Relaxed structures: HfPd5In4

Films of HfPd5In4 with (110) faces were cut to different thicknesses. Each has the bulk's composition, and bare surfaces. The in-plane lattice was held at the bulk's, and all atoms relaxed.

The (110) surface of HfPd5In4 (P4/mmm), 4.7 Å film, relaxed in r2SCAN:
20
Lattice="15.9858 0 0 0 4.7079 0 0 0 15.342" pbc="T T F"
In 3.125 2.354 6.228
In 12.86 2.354 6.228
Hf 0 2.354 6.478
In 6.288 2.354 6.491
In 9.698 2.354 6.491
Pd 1.486 0 6.673
Pd 4.537 0 6.691
Pd 7.993 0 6.719
Pd 11.449 0 6.691
Pd 14.5 0 6.673
Pd 7.993 2.354 8.623
Pd 1.486 2.354 8.669
Pd 4.537 2.354 8.651
Pd 11.449 2.354 8.651
Pd 14.5 2.354 8.669
Hf 0 0 8.864
In 6.288 0 8.851
In 9.698 0 8.851
In 3.125 0 9.114
In 12.86 0 9.114

The (110) surface of HfPd5In4 (P4/mmm), 4.7 Å film, relaxed in PBEsol:
20
Lattice="15.8482 0 0 0 4.6841 0 0 0 15.342" pbc="T T F"
In 3.095 2.342 6.226
In 12.753 2.342 6.226
Hf 0 2.342 6.474
In 6.234 2.342 6.488
In 9.614 2.342 6.488
Pd 1.48 0 6.688
Pd 4.496 0 6.702
Pd 7.924 0 6.727
Pd 11.353 0 6.702
Pd 14.368 0 6.688
Pd 4.496 2.342 8.641
Pd 7.924 2.342 8.615
Pd 11.353 2.342 8.641
Pd 1.48 2.342 8.654
Pd 14.368 2.342 8.654
Hf 0 0 8.868
In 6.234 0 8.854
In 9.614 0 8.854
In 3.095 0 9.116
In 12.753 0 9.116

The (110) surface of HfPd5In4 (P4/mmm), 7.0 Å film, relaxed in r2SCAN:
30
Lattice="15.9858 0 0 0 4.7079 0 0 0 17.684" pbc="T T F"
In 3.162 2.354 6.283
In 12.824 2.354 6.283
In 6.356 2.354 6.438
In 9.63 2.354 6.438
Hf 0 2.354 6.465
Pd 1.488 0 6.587
Pd 14.497 0 6.587
Pd 4.753 0 6.657
Pd 7.993 0 6.716
Pd 11.232 0 6.657
Hf 0 0 8.842
In 3.134 0 8.842
In 6.33 0 8.842
In 9.655 0 8.842
In 12.852 0 8.842
Pd 1.439 2.354 8.842
Pd 4.597 2.354 8.842
Pd 7.993 2.354 8.842
Pd 11.389 2.354 8.842
Pd 14.547 2.354 8.842
Pd 4.753 0 11.027
Pd 7.993 0 10.968
Pd 11.232 0 11.027
Pd 1.488 0 11.097
Pd 14.497 0 11.097
Hf 0 2.354 11.22
In 6.356 2.354 11.246
In 9.63 2.354 11.246
In 3.162 2.354 11.401
In 12.824 2.354 11.401

The (110) surface of HfPd5In4 (P4/mmm), 7.0 Å film, relaxed in PBEsol:
30
Lattice="15.8482 0 0 0 4.6841 0 0 0 17.684" pbc="T T F"
In 3.132 2.342 6.3
In 12.717 2.342 6.3
Hf 0 2.342 6.473
In 6.302 2.342 6.45
In 9.547 2.342 6.45
Pd 1.484 0 6.596
Pd 14.365 0 6.596
Pd 4.707 0 6.666
Pd 7.924 0 6.721
Pd 11.141 0 6.666
Hf 0 0 8.842
In 3.104 0 8.842
In 6.276 0 8.842
In 9.572 0 8.842
In 12.744 0 8.842
Pd 1.429 2.342 8.842
Pd 4.561 2.342 8.842
Pd 7.924 2.342 8.842
Pd 11.287 2.342 8.842
Pd 14.419 2.342 8.842
Pd 4.707 0 11.018
Pd 7.924 0 10.963
Pd 11.141 0 11.018
Pd 1.484 0 11.088
Pd 14.365 0 11.088
Hf 0 2.342 11.211
In 6.302 2.342 11.234
In 9.547 2.342 11.234
In 3.132 2.342 11.384
In 12.717 2.342 11.384
